Relaxed structures: LiO

Films of LiO with (001) faces were cut to different thicknesses. Each has the bulk's composition, and bare surfaces. The in-plane lattice was held at the bulk's, and all atoms relaxed.

LiO (Pnma), relaxed in HSE06:
{"group": "Pnma", "cell": {"a": 5.309, "b": 3.958, "c": 6.137}, "sites": [["Li", "4c", 0.0681, 0.25, 0.8622], ["Li", "4c", 0.0992, 0.25, 0.3905], ["O", "8d", 0.2488, 0.5626, 0.6232]]}

LiO (Pnma), relaxed in r2SCAN+rVV10:
{"group": "Pnma", "cell": {"a": 5.286, "b": 3.941, "c": 6.113}, "sites": [["Li", "4c", 0.0691, 0.25, 0.8623], ["Li", "4c", 0.0984, 0.25, 0.39], ["O", "8d", 0.2489, 0.5582, 0.6237]]}

The (001) surface of LiO (Pnma), 6.2 Å film, relaxed in HSE06:
16
Lattice="5.3088 0 0 0 3.9579 0 0 0 17.7773" pbc="T T F"
O 3.957 0.257 6.73
O 3.957 1.722 6.73
Li 2.599 2.968 6.668
Li 0.328 0.989 6.805
O 1.318 2.228 8.002
Li 4.765 2.968 8.034
O 1.318 3.709 8.002
Li 2.993 0.989 8.22
Li 0.339 0.989 9.557
Li 2.11 2.968 9.743
O 3.972 2.228 9.775
O 3.972 3.709 9.775
O 1.303 0.257 11.047
Li 2.982 0.989 10.972
O 1.303 1.722 11.047
Li 5.253 2.968 11.109

The (001) surface of LiO (Pnma), 6.2 Å film, relaxed in PBEsol:
16
Lattice="5.3212 0 0 0 3.936 0 0 0 17.7773" pbc="T T F"
O 3.967 0.242 6.716
O 3.967 1.726 6.716
Li 2.588 2.952 6.661
Li 0.327 0.984 6.785
O 1.321 2.201 8.005
Li 4.775 2.952 8.039
O 1.321 3.703 8.005
Li 3.018 0.984 8.229
Li 0.358 0.984 9.549
Li 2.114 2.952 9.738
O 3.982 2.201 9.773
O 3.982 3.703 9.773
Li 2.988 0.984 10.993
O 1.306 0.242 11.061
O 1.306 1.726 11.061
Li 5.249 2.952 11.116

The (001) surface of LiO (Pnma), 6.2 Å film, relaxed in r2SCAN:
16
Lattice="5.306 0 0 0 3.9546 0 0 0 17.7773" pbc="T T F"
O 3.956 0.243 6.726
O 3.956 1.734 6.726
Li 2.579 2.966 6.668
Li 0.327 0.989 6.785
O 1.317 2.211 8.01
Li 4.766 2.966 8.042
O 1.317 3.721 8.01
Li 3.006 0.989 8.227
Li 0.353 0.989 9.55
Li 2.113 2.966 9.735
O 3.97 2.211 9.768
O 3.97 3.721 9.768
Li 2.98 0.989 10.992
O 1.303 0.243 11.051
O 1.303 1.734 11.051
Li 5.232 2.966 11.109

The (001) surface of LiO (Pnma), 6.2 Å film, relaxed in r2SCAN+rVV10:
16
Lattice="5.2856 0 0 0 3.9406 0 0 0 17.7773" pbc="T T F"
O 3.941 0.24 6.727
O 3.941 1.73 6.727
Li 2.563 2.955 6.668
Li 0.33 0.985 6.784
O 1.312 2.201 8.015
Li 4.746 2.955 8.043
O 1.312 3.71 8.015
Li 2.997 0.985 8.232
Li 0.355 0.985 9.545
Li 2.103 2.955 9.734
O 3.955 2.201 9.762
O 3.955 3.71 9.762
Li 2.973 0.985 10.994
O 1.298 0.24 11.05
O 1.298 1.73 11.05
Li 5.206 2.955 11.109

The (001) surface of LiO (Pnma), 9.2 Å film, relaxed in HSE06:
24
Lattice="5.3088 0 0 0 3.9579 0 0 0 20.8555" pbc="T T F"
O 3.965 0.257 6.713
O 3.965 1.722 6.713
Li 2.606 2.968 6.68
Li 0.335 0.989 6.817
O 1.325 2.227 8.036
Li 4.772 2.968 8.017
O 1.325 3.71 8.036
Li 3.032 0.989 8.234
Li 0.338 0.989 9.584
O 3.979 2.228 9.716
Li 2.126 2.968 9.724
O 3.979 3.709 9.716
O 1.33 0.249 11.14
Li 3.183 0.989 11.132
O 1.33 1.73 11.14
Li 4.971 2.968 11.271
Li 2.276 2.968 12.621
O 3.984 0.248 12.82
Li 0.537 0.989 12.839
O 3.984 1.731 12.82
Li 4.974 2.968 14.038
O 1.344 2.236 14.143
O 1.344 3.701 14.143
Li 2.703 0.989 14.176

The (001) surface of LiO (Pnma), 9.2 Å film, relaxed in PBEsol:
24
Lattice="5.3212 0 0 0 3.936 0 0 0 20.8555" pbc="T T F"
O 3.971 0.242 6.693
O 3.971 1.726 6.693
Li 2.592 2.952 6.667
Li 0.331 0.984 6.792
O 1.325 2.2 8.033
Li 4.78 2.952 8.016
O 1.325 3.704 8.033
Li 3.048 0.984 8.231
Li 0.347 0.984 9.574
O 3.988 2.201 9.712
Li 2.133 2.952 9.72
O 3.988 3.703 9.712
O 1.333 0.233 11.144
Li 3.188 0.984 11.136
O 1.333 1.735 11.144
Li 4.975 2.952 11.282
Li 2.274 2.952 12.625
O 3.996 0.232 12.823
Li 0.542 0.984 12.839
O 3.996 1.736 12.823
Li 4.99 2.952 14.063
Li 2.73 0.984 14.188
O 1.35 2.21 14.162
O 1.35 3.694 14.162

The (001) surface of LiO (Pnma), 9.2 Å film, relaxed in r2SCAN:
24
Lattice="5.306 0 0 0 3.9546 0 0 0 20.8555" pbc="T T F"
O 3.962 0.243 6.709
O 3.962 1.734 6.709
Li 2.584 2.966 6.679
Li 0.332 0.989 6.798
O 1.322 2.21 8.043
Li 4.772 2.966 8.027
O 1.322 3.722 8.043
Li 3.038 0.989 8.235
Li 0.348 0.989 9.582
O 3.976 2.211 9.714
Li 2.13 2.966 9.719
O 3.976 3.721 9.714
O 1.33 0.233 11.142
Li 3.176 0.989 11.136
O 1.33 1.744 11.142
Li 4.958 2.966 11.274
Li 2.268 2.966 12.62
O 3.984 0.233 12.813
Li 0.534 0.989 12.829
O 3.984 1.745 12.813
O 1.344 2.22 14.146
Li 4.974 2.966 14.058
O 1.344 3.712 14.146
Li 2.722 0.989 14.176

The (001) surface of LiO (Pnma), 9.2 Å film, relaxed in r2SCAN+rVV10:
24
Lattice="5.2856 0 0 0 3.9406 0 0 0 20.8555" pbc="T T F"
O 3.946 0.24 6.715
O 3.946 1.73 6.715
Li 2.567 2.955 6.683
Li 0.334 0.985 6.8
Li 4.751 2.955 8.032
O 1.316 2.2 8.052
O 1.316 3.711 8.052
Li 3.026 0.985 8.244
Li 0.346 0.985 9.58
O 3.961 2.201 9.714
Li 2.12 2.955 9.724
O 3.961 3.71 9.714
O 1.325 0.23 11.141
Li 3.165 0.985 11.132
O 1.325 1.74 11.141
Li 4.939 2.955 11.275
Li 2.26 2.955 12.612
O 3.969 0.23 12.804
Li 0.535 0.985 12.823
O 3.969 1.741 12.804
O 1.34 2.21 14.141
Li 4.951 2.955 14.055
O 1.34 3.701 14.141
Li 2.719 0.985 14.172

The (001) surface of LiO (Pnma), 12.3 Å film, relaxed in HSE06:
32
Lattice="5.3088 0 0 0 3.9579 0 0 0 23.9338" pbc="T T F"
O 3.961 0.257 6.711
O 3.961 1.722 6.711
Li 2.602 2.968 6.684
Li 0.331 0.989 6.825
O 1.321 2.227 8.046
Li 4.768 2.968 8.017
O 1.321 3.71 8.046
Li 3.031 0.989 8.234
Li 0.33 0.989 9.599
O 3.974 2.228 9.709
Li 2.121 2.968 9.732
O 3.974 3.709 9.709
Li 3.177 0.989 11.116
O 1.328 0.248 11.167
O 1.328 1.731 11.167
Li 4.942 2.968 11.294
Li 2.287 2.968 12.64
O 3.982 0.248 12.767
Li 0.522 0.989 12.818
O 3.982 1.731 12.767
O 1.319 2.228 14.224
Li 4.776 2.968 14.202
O 1.319 3.709 14.224
Li 2.984 0.989 14.334
Li 0.377 0.989 15.7
O 3.975 2.227 15.887
Li 2.114 2.968 15.917
O 3.975 3.71 15.887
Li 2.985 0.989 17.109
O 1.307 0.257 17.222
O 1.307 1.722 17.222
Li 5.256 2.968 17.249

The (001) surface of LiO (Pnma), 12.3 Å film, relaxed in PBEsol:
32
Lattice="5.3212 0 0 0 3.936 0 0 0 23.9338" pbc="T T F"
O 3.969 0.242 6.686
O 3.969 1.726 6.686
Li 2.589 2.952 6.667
Li 0.329 0.984 6.795
O 1.323 2.2 8.038
Li 4.778 2.952 8.01
O 1.323 3.704 8.038
Li 3.048 0.984 8.225
Li 0.341 0.984 9.583
O 3.985 2.201 9.699
Li 2.13 2.952 9.724
O 3.985 3.703 9.699
Li 3.184 0.984 11.116
O 1.332 0.232 11.167
O 1.332 1.736 11.167
Li 4.952 2.952 11.293
Li 2.292 2.952 12.641
O 3.992 0.232 12.767
Li 0.523 0.984 12.818
O 3.992 1.736 12.767
O 1.325 2.201 14.234
Li 4.791 2.952 14.21
O 1.325 3.703 14.234
Li 3.002 0.984 14.351
Li 0.387 0.984 15.709
O 3.984 2.2 15.895
Li 2.117 2.952 15.923
O 3.984 3.704 15.895
Li 2.989 0.984 17.139
O 1.309 0.242 17.247
O 1.309 1.726 17.247
Li 5.25 2.952 17.267

The (001) surface of LiO (Pnma), 12.3 Å film, relaxed in r2SCAN:
32
Lattice="5.306 0 0 0 3.9546 0 0 0 23.9338" pbc="T T F"
O 3.959 0.243 6.709
O 3.959 1.734 6.709
Li 2.58 2.966 6.685
Li 0.329 0.989 6.806
Li 4.769 2.966 8.028
O 1.32 2.21 8.054
O 1.32 3.722 8.054
Li 3.037 0.989 8.236
Li 0.342 0.989 9.596
O 3.972 2.211 9.708
Li 2.127 2.966 9.729
O 3.972 3.721 9.708
Li 3.171 0.989 11.123
O 1.328 0.232 11.17
O 1.328 1.745 11.17
Li 4.934 2.966 11.29
Li 2.281 2.966 12.643
O 3.981 0.232 12.764
Li 0.518 0.989 12.811
O 3.981 1.745 12.764
O 1.319 2.211 14.226
Li 4.78 2.966 14.204
O 1.319 3.721 14.226
Li 2.995 0.989 14.337
Li 0.384 0.989 15.698
O 3.973 2.21 15.88
Li 2.116 2.966 15.906
O 3.973 3.722 15.88
Li 2.982 0.989 17.128
O 1.306 0.243 17.225
O 1.306 1.734 17.225
Li 5.233 2.966 17.249

The (001) surface of LiO (Pnma), 12.3 Å film, relaxed in r2SCAN+rVV10:
32
Lattice="5.2856 0 0 0 3.9406 0 0 0 23.9338" pbc="T T F"
O 3.943 0.24 6.719
O 3.943 1.731 6.719
Li 2.564 2.955 6.694
Li 0.332 0.985 6.813
Li 4.749 2.955 8.037
O 1.314 2.2 8.068
O 1.314 3.711 8.068
Li 3.026 0.985 8.249
Li 0.342 0.985 9.599
O 3.958 2.201 9.713
Li 2.118 2.955 9.739
O 3.958 3.71 9.713
Li 3.161 0.985 11.124
O 1.323 0.229 11.173
O 1.323 1.741 11.173
Li 4.917 2.955 11.294
Li 2.274 2.955 12.64
O 3.966 0.229 12.761
Li 0.518 0.985 12.81
O 3.966 1.741 12.761
O 1.315 2.201 14.221
Li 4.761 2.955 14.195
O 1.315 3.71 14.221
Li 2.984 0.985 14.335
Li 0.383 0.985 15.685
O 3.957 2.2 15.866
Li 2.106 2.955 15.897
O 3.957 3.711 15.866
Li 2.975 0.985 17.12
O 1.301 0.24 17.214
O 1.301 1.731 17.214
Li 5.207 2.955 17.24

The (001) surface of LiO (Pnma), 15.4 Å film, relaxed in HSE06:
40
Lattice="5.3088 0 0 0 3.9579 0 0 0 27.012" pbc="T T F"
O 3.965 0.257 6.715
O 3.965 1.722 6.715
Li 2.605 2.968 6.689
Li 0.334 0.989 6.831
Li 4.772 2.968 8.02
O 1.325 2.227 8.053
O 1.325 3.71 8.053
Li 3.035 0.989 8.237
Li 0.334 0.989 9.606
O 3.977 2.228 9.711
Li 2.125 2.968 9.738
O 3.977 3.709 9.711
Li 3.18 0.989 11.118
O 1.332 0.248 11.177
O 1.332 1.731 11.177
Li 4.943 2.968 11.295
Li 2.296 2.968 12.654
O 3.987 0.248 12.761
Li 0.528 0.989 12.826
O 3.987 1.731 12.761
Li 4.781 2.968 14.186
O 1.321 2.227 14.251
O 1.321 3.71 14.251
Li 3.013 0.989 14.358
Li 0.366 0.989 15.717
O 3.977 2.227 15.835
O 3.977 3.71 15.835
Li 2.129 2.968 15.895
O 1.332 0.249 17.301
Li 3.184 0.989 17.274
O 1.332 1.73 17.301
Li 4.975 2.968 17.406
Li 2.274 2.968 18.775
O 3.984 0.248 18.959
Li 0.537 0.989 18.992
O 3.984 1.731 18.959
Li 4.974 2.968 20.181
Li 2.704 0.989 20.323
O 1.344 2.236 20.297
O 1.344 3.701 20.297

The (001) surface of LiO (Pnma), 15.4 Å film, relaxed in PBEsol:
40
Lattice="5.3212 0 0 0 3.936 0 0 0 27.012" pbc="T T F"
O 3.972 0.242 6.684
O 3.972 1.726 6.684
Li 2.592 2.952 6.667
Li 0.332 0.984 6.795
O 1.326 2.2 8.04
Li 4.781 2.952 8.009
O 1.326 3.705 8.04
Li 3.051 0.984 8.224
Li 0.345 0.984 9.585
O 3.988 2.201 9.696
Li 2.133 2.952 9.726
O 3.988 3.703 9.696
Li 3.186 0.984 11.111
O 1.335 0.231 11.172
O 1.335 1.737 11.172
Li 4.953 2.952 11.289
Li 2.297 2.952 12.649
O 3.996 0.232 12.756
Li 0.526 0.984 12.823
O 3.996 1.736 12.756
Li 4.795 2.952 14.189
O 1.325 2.2 14.256
O 1.325 3.704 14.256
Li 3.024 0.984 14.363
Li 0.369 0.984 15.723
O 3.987 2.2 15.84
O 3.987 3.705 15.84
Li 2.135 2.952 15.901
O 1.333 0.233 17.316
Li 3.188 0.984 17.286
O 1.333 1.735 17.316
Li 4.976 2.952 17.427
Li 2.27 2.952 18.788
O 3.995 0.232 18.972
Li 0.54 0.984 19.003
O 3.995 1.736 18.972
Li 4.989 2.952 20.217
Li 2.729 0.984 20.345
O 1.349 2.21 20.328
O 1.349 3.694 20.328

The (001) surface of LiO (Pnma), 15.4 Å film, relaxed in r2SCAN:
40
Lattice="5.306 0 0 0 3.9546 0 0 0 27.012" pbc="T T F"
O 3.962 0.243 6.712
O 3.962 1.734 6.712
Li 2.583 2.966 6.691
Li 0.332 0.989 6.812
Li 4.772 2.966 8.032
O 1.323 2.21 8.061
O 1.323 3.722 8.061
Li 3.041 0.989 8.24
Li 0.345 0.989 9.604
O 3.975 2.211 9.71
Li 2.13 2.966 9.737
O 3.975 3.721 9.71
Li 3.173 0.989 11.125
O 1.331 0.232 11.181
O 1.331 1.745 11.181
Li 4.935 2.966 11.292
Li 2.288 2.966 12.657
O 3.985 0.233 12.759
Li 0.521 0.989 12.821
O 3.985 1.745 12.759
Li 4.785 2.966 14.191
O 1.321 2.21 14.253
O 1.321 3.722 14.253
Li 3.018 0.989 14.355
Li 0.371 0.989 15.72
O 3.975 2.21 15.831
O 3.975 3.722 15.831
Li 2.133 2.966 15.887
O 1.331 0.234 17.302
Li 3.176 0.989 17.275
O 1.331 1.744 17.302
Li 4.961 2.966 17.408
Li 2.265 2.966 18.772
O 3.983 0.233 18.951
Li 0.534 0.989 18.98
O 3.983 1.745 18.951
Li 4.974 2.966 20.2
Li 2.723 0.989 20.321
O 1.344 2.22 20.3
O 1.344 3.712 20.3

The (001) surface of LiO (Pnma), 15.4 Å film, relaxed in r2SCAN+rVV10:
40
Lattice="5.2856 0 0 0 3.9406 0 0 0 27.012" pbc="T T F"
O 3.947 0.24 6.729
O 3.947 1.731 6.729
Li 2.568 2.955 6.706
Li 0.336 0.985 6.825
Li 4.753 2.955 8.047
O 1.318 2.2 8.08
O 1.318 3.711 8.08
Li 3.03 0.985 8.259
Li 0.346 0.985 9.612
O 3.961 2.201 9.721
O 3.961 3.71 9.721
Li 2.121 2.955 9.752
Li 3.164 0.985 11.13
O 1.327 0.229 11.189
O 1.327 1.741 11.189
Li 4.919 2.955 11.302
Li 2.28 2.955 12.657
O 3.97 0.23 12.761
Li 0.521 0.985 12.825
O 3.97 1.741 12.761
Li 4.764 2.955 14.187
O 1.316 2.2 14.251
O 1.316 3.711 14.251
Li 3.005 0.985 14.355
Li 0.367 0.985 15.71
O 3.959 2.2 15.823
O 3.959 3.711 15.823
Li 2.122 2.955 15.882
O 1.324 0.231 17.291
Li 3.164 0.985 17.26
O 1.324 1.74 17.291
Li 4.94 2.955 17.4
Li 2.256 2.955 18.753
O 3.967 0.229 18.932
O 3.967 1.741 18.932
Li 0.533 0.985 18.965
Li 4.95 2.955 20.187
Li 2.718 0.985 20.306
O 1.338 2.21 20.283
O 1.338 3.701 20.283
